AgSn2Sb (Imma)

AgSn2Sb was derived from AgSn2Sb (R-3m) by rearranging the Ag and Sb atoms into a pattern of space group C2/m.

The geometry is from r2SCAN (VASP, 450 eV cutoff) under symmetry constraints. Values from PBEsol (VASP) and the machine-learned potential PET-MAD-S 1.6 follow a separate relaxation.

Computing times, on virtual CPUs of a shared Intel Xeon server
Method | k-points | One run
r2SCAN (VASP) | 5×5×5 | not given
r2SCAN (GPAW) | 5×5×5 | 41 min on 8 CPUs
PBEsol (VASP) | 5×5×5 | not given
MS0 (VASP) | 5×5×5 | not given
PET-MAD-S 1.6 | n/a | under 1 s on 1 CPU
One run is the wall time to compute the 16-atom cell from scratch, at fixed geometry with those k-points, plus any analysis of its bands, orbitals and charges, which differs between methods.

A machine-learned potential finds that this structure, once disturbed, distorts and gains at least 20 meV per atom. The density of states is a broadened average over interpolated bands, and can be 20% or more from the value at the Fermi level itself.

The crystal is orthorhombic (Imma). Its primitive cell in POSCAR format:
AgSn2Sb
1.0
-4.2527 -2.4317 -6.8364
0 4.8243 -6.8196
4.2527 -2.4317 -6.8364
Ag Sb Sn
4 4 8
Direct
0 0 0
0 0.5 0.5
0.5 0 0.5
0.5 0 0
0.5 0.5 0
0.5 0.5 0.5
0 0 0.5
0 0.5 0
0.7417 0.7583 0.7417
0.75 0.2348 0.25
0.2417 0.7583 0.2417
0.25 0.2327 0.75
0.75 0.7673 0.25
0.7583 0.2417 0.7583
0.25 0.7652 0.75
0.2583 0.2417 0.2583

Property | r2SCAN | PBEsol | PET-MAD-S 1.6
Formation energy (eV/atom) | 0.158 | 0.074 | 0.176
Volume per atom (Å³) | 26.35 | 25.54 | 26.33
Bulk modulus (GPa) | n/a | n/a | 57
Density of states within 0.4 eV of E_F (states/eV per atom) | 0.46 | 0.47 | n/a

It has no band gap in r2SCAN. With 7×7×7 k-points in place of 5×5×5, r2SCAN gives a density of states within 0.4 eV of E_F of 0.50 states/eV per atom.

At 0 K, PET-MAD-S 1.6 finds a vibration that is very soft or unstable. In r2SCAN another ordering, of space group R-3m, lies 34 meV/atom lower.